Computed properties of InBiS4 (P2/m)

InBiS4 was derived from InVS4 (P2/m; itself made from HfS2 by substitution) by replacing V by Bi.

Method
We optimised the atoms and lattice with plane-wave PBE+D3(BJ) in VASP, keeping the symmetry.

Computing times, on virtual CPUs of a shared server
Method | k-points | One run
PBE+D3(BJ) (VASP) | 7×11×6 | 3.9 min on 1 CPU
SCAN (VASP) | 7×11×6 | 3.9 min on 8 CPUs
One run is the wall time to compute the 6-atom cell from scratch, at fixed geometry with those k-points, plus any analysis of its bands, orbitals and charges, which differs between methods.

The cell's proportions changed by 29% as it relaxed. A machine-learned potential finds that this structure, once disturbed, distorts and gains at least 69 meV per atom. The formation energy's elemental references include the S8 molecule.

Structure
The crystal is monoclinic (P2/m). Its primitive cell in fractional coordinates:
a, b, c = 5.18, 4.03, 7.206 Å; α, β, γ = 90°, 104.55°, 90°
S 0.3082 0.5 0.9133
S 0.7481 0 0.6599
S 0.2519 0 0.3401
S 0.6918 0.5 0.0867
Bi 0 0.5 0.5
In 0 0 0

In has 6 S at 2.47 to 2.74 Å; Bi has 6 S at 2.80 to 3.00 Å.

Properties
Formation energy (eV/atom): PBE+D3(BJ) gives −0.360
Volume per atom (Å³): PBE+D3(BJ) gives 24.26

It has no band gap in PBE+D3(BJ).